Relaxed structures: SrCO3

Films of SrCO3 with (001) faces were cut to different thicknesses. Each has the bulk's composition, and bare surfaces. The in-plane lattice was held at the bulk's, and all atoms relaxed.

SrCO3 (Pnma), relaxed in PBE (Quantum ESPRESSO):
{"group": "Pnma", "cell": {"a": 6.144, "b": 5.156, "c": 8.481}, "sites": [["C", "4c", 0.0829, 0.75, 0.2587], ["O", "4c", 0.0917, 0.75, 0.4113], ["O", "8d", 0.084, 0.5321, 0.1817], ["Sr", "4c", 0.2437, 0.75, 0.9162]]}

The (001) surface of SrCO3 (Pnma), 4.3 Å film, relaxed in PBE (Quantum ESPRESSO):
10
Lattice="6.1444 0 0 0 5.156 0 0 0 15.8254" pbc="T T F"
O 4.89 1.289 6.007
Sr 4.274 3.867 6.712
C 5.7 1.289 7.018
O 6.09 0.155 7.526
O 6.09 2.423 7.526
O 3.018 0.155 8.299
O 3.018 2.423 8.299
C 2.628 1.289 8.807
Sr 1.202 3.867 9.113
O 1.818 1.289 9.818

The (001) surface of SrCO3 (Pnma), 8.5 Å film, relaxed in PBE (Quantum ESPRESSO):
20
Lattice="6.1444 0 0 0 5.156 0 0 0 20.0762" pbc="T T F"
O 5.38 1.289 6.494
Sr 4.473 3.867 6.793
O 2.609 0.155 7.447
O 2.609 2.423 7.447
C 5.603 1.289 7.757
C 2.557 1.289 8.067
O 5.673 0.168 8.43
O 5.673 2.41 8.43
O 2.419 1.289 9.37
Sr 1.497 3.867 9.365
Sr 4.648 1.289 10.711
O 3.725 3.867 10.706
O 0.472 2.746 11.647
O 0.472 4.988 11.647
C 3.588 3.867 12.009
C 0.541 3.867 12.319
O 3.536 2.733 12.629
O 3.536 5.001 12.629
Sr 1.672 1.289 13.283
O 0.764 3.867 13.582

The (001) surface of SrCO3 (Pnma), 12.8 Å film, relaxed in PBE (Quantum ESPRESSO):
30
Lattice="6.1444 0 0 0 5.156 0 0 0 24.327" pbc="T T F"
O 5.399 1.289 6.517
Sr 4.493 3.867 6.793
O 2.619 0.155 7.42
O 2.619 2.423 7.42
C 5.607 1.289 7.783
C 2.583 1.289 8.042
O 5.669 0.168 8.456
O 5.669 2.41 8.456
O 2.476 1.289 9.347
Sr 1.514 3.867 9.355
Sr 4.657 1.289 10.748
O 3.686 3.867 10.773
O 0.516 2.743 11.609
O 0.516 4.991 11.609
C 3.598 3.867 12.067
C 0.526 3.867 12.26
O 3.588 2.743 12.718
O 3.588 4.991 12.718
Sr 1.585 1.289 13.579
O 0.614 3.867 13.554
O 5.548 1.289 14.98
Sr 4.586 3.867 14.972
O 2.597 0.168 15.871
O 2.597 2.41 15.871
C 5.655 1.289 16.285
C 2.535 1.289 16.544
O 5.692 0.155 16.907
O 5.692 2.423 16.907
Sr 1.42 3.867 17.534
O 2.327 1.289 17.81

The (001) surface of SrCO3 (Pnma), 17.0 Å film, relaxed in PBE (Quantum ESPRESSO):
40
Lattice="6.1444 0 0 0 5.156 0 0 0 28.5779" pbc="T T F"
O 5.395 1.289 6.518
Sr 4.489 3.867 6.792
O 2.616 0.155 7.419
O 2.616 2.423 7.419
C 5.601 1.289 7.784
C 2.581 1.289 8.04
O 5.664 0.167 8.457
O 5.664 2.411 8.457
O 2.476 1.289 9.345
Sr 1.51 3.867 9.357
Sr 4.651 1.289 10.75
O 3.676 3.867 10.79
O 0.508 2.743 11.6
O 0.508 4.991 11.6
C 3.596 3.867 12.085
C 0.505 3.867 12.253
O 3.59 2.743 12.736
O 3.59 4.991 12.736
O 0.569 3.867 13.547
Sr 1.576 1.289 13.576
O 5.576 1.289 15.031
Sr 4.568 3.867 15.002
O 2.555 0.165 15.842
O 2.555 2.413 15.842
C 5.639 1.289 16.325
C 2.548 1.289 16.493
O 5.636 0.165 16.978
O 5.636 2.413 16.978
O 2.469 1.289 17.788
Sr 1.494 3.867 17.828
Sr 4.634 1.289 19.221
O 3.669 3.867 19.233
O 0.481 2.745 20.121
O 0.481 4.989 20.121
C 3.564 3.867 20.538
C 0.543 3.867 20.794
O 3.529 2.733 21.159
O 3.529 5.001 21.159
Sr 1.655 1.289 21.786
O 0.75 3.867 22.06
